Relaxed structures: InAl4As4Sb

In InAl4As4Sb, every Sb atom was replaced by P or Bi. Each began in the structure of InAl4As4Sb, and the atoms and the lattice relaxed within its symmetry.

InAl4As4Sb (R3m), relaxed in r2SCAN (our DFT code):
{"group": "R3m", "cell": {"a": 4.144, "c": 50.863}, "sites": [["Al", "3a", 0, 0, 0.0005], ["Al", "3a", 0, 0, 0.1996], ["Al", "3a", 0, 0, 0.3971], ["Al", "3a", 0, 0, 0.8027], ["As", "3a", 0, 0, 0.1511], ["As", "3a", 0, 0, 0.3488], ["As", "3a", 0, 0, 0.5477], ["As", "3a", 0, 0, 0.9524], ["In", "3a", 0, 0, 0.5997], ["Sb", "3a", 0, 0, 0.7504]]}

InAl4As4Sb (R3m), relaxed in LDA (SIESTA):
{"group": "R3m", "cell": {"a": 4.124, "c": 50.56}, "sites": [["Al", "3a", 0, 0, 0.1973], ["Al", "3a", 0, 0, 0.6028], ["Al", "3a", 0, 0, 0.8003], ["Al", "3a", 0, 0, 0.9995], ["As", "3a", 0, 0, 0.0477], ["As", "3a", 0, 0, 0.4523], ["As", "3a", 0, 0, 0.6513], ["As", "3a", 0, 0, 0.8489], ["In", "3a", 0, 0, 0.4004], ["Sb", "3a", 0, 0, 0.2496]]}

InAl4As4P (R3m), relaxed in PBEsol (our DFT code):
{"group": "R3m", "cell": {"a": 4.038, "c": 49.549}, "sites": [["Al", "3a", 0, 0, 0.0031], ["Al", "3a", 0, 0, 0.1971], ["Al", "3a", 0, 0, 0.4023], ["Al", "3a", 0, 0, 0.7978], ["As", "3a", 0, 0, 0.1475], ["As", "3a", 0, 0, 0.3526], ["As", "3a", 0, 0, 0.5465], ["As", "3a", 0, 0, 0.9539], ["In", "3a", 0, 0, 0.5994], ["P", "3a", 0, 0, 0.7499]]}

InAl4As4Bi (R3m), relaxed in PBEsol (our DFT code):
{"group": "R3m", "cell": {"a": 4.16, "c": 51.128}, "sites": [["Al", "3a", 0, 0, 0.2003], ["Al", "3a", 0, 0, 0.3957], ["Al", "3a", 0, 0, 0.8041], ["Al", "3a", 0, 0, 0.9998], ["As", "3a", 0, 0, 0.152], ["As", "3a", 0, 0, 0.3476], ["As", "3a", 0, 0, 0.5481], ["As", "3a", 0, 0, 0.9519], ["Bi", "3a", 0, 0, 0.7508], ["In", "3a", 0, 0, 0.5997]]}

InAl4As4Bi (R3m), relaxed in LDA (SIESTA):
{"group": "R3m", "cell": {"a": 4.147, "c": 50.934}, "sites": [["Al", "3a", 0, 0, 0.0002], ["Al", "3a", 0, 0, 0.196], ["Al", "3a", 0, 0, 0.6042], ["Al", "3a", 0, 0, 0.7997], ["As", "3a", 0, 0, 0.0481], ["As", "3a", 0, 0, 0.4519], ["As", "3a", 0, 0, 0.6523], ["As", "3a", 0, 0, 0.848], ["Bi", "3a", 0, 0, 0.2493], ["In", "3a", 0, 0, 0.4004]]}
